Monoclinic Ag7AuAl2Sb from first principles

Ag7AuAl2Sb was derived from Au8Ga2Sb (C2/m) by replacing 87.5% of the Au by Ag in an ordered pattern, then replacing Ga by Al.

We optimised the atoms and lattice with plane-wave r2SCAN in our DFT code, keeping the symmetry. For comparison we relaxed it with PBEsol (our DFT code) and the machine-learned potential MACE-MPA-0.

Computing times, on virtual CPUs of a shared AMD EPYC server
Method | k-points | One run
r2SCAN (our DFT code) | 8×5×8 | 3.3 min on 2 CPUs
r2SCAN (VASP) | 8×5×8 | not given
PBEsol (our DFT code) | 8×5×8 | 2.8 min on 1 CPU
rMS-RPBEl (VASP) | 8×5×8 | not given
HSE06 (our DFT code) | 8×5×8 | 4.6 min on 12 CPUs
MACE-MPA-0 | n/a | under 1 s on 1 CPU
One run is the wall time to compute the 11-atom cell from scratch, at fixed geometry with those k-points, plus any analysis of its bands, orbitals and charges, which differs between methods.

The density of states is a broadened average over interpolated bands, and can be 20% or more from the value at the Fermi level itself.

{"space_group": "Cm (No. 8)", "abc_angstrom": [14.77, 4.072, 6.736], "angles": [90, 106.46, 90], "sites": [["Al", "2a", 0.7249, 0, 0.6477], ["Al", "2a", 0.2797, 0, 0.3574], ["Sb", "2a", 0.0015, 0, 0.9966], ["Au", "2a", 0.8874, 0, 0.5274], ["Ag", "2a", 0.1033, 0, 0.4665], ["Ag", "2a", 0.8163, 0, 0.0806], ["Ag", "2a", 0.1837, 0, 0.9164], ["Ag", "2a", 0.648, 0, 0.2109], ["Ag", "2a", 0.3541, 0, 0.8011], ["Ag", "2a", 0.5464, 0, 0.7141], ["Ag", "2a", 0.4548, 0, 0.2813]]}

At 0 K, MACE-MPA-0 finds no imaginary vibration in a supercell of 44 atoms.

Property | r2SCAN | PBEsol | MACE-MPA-0
Formation energy (eV/atom) | −0.029 | −0.077 | −0.063
Volume per atom (Å³) | 17.66 | 17.11 | 18.16
Bulk modulus (GPa) | n/a | n/a | 77
Density of states within 0.4 eV of E_F (states/eV per atom) | 0.28 | 0.29 | n/a

It has no band gap in r2SCAN. It has none in HSE06 either.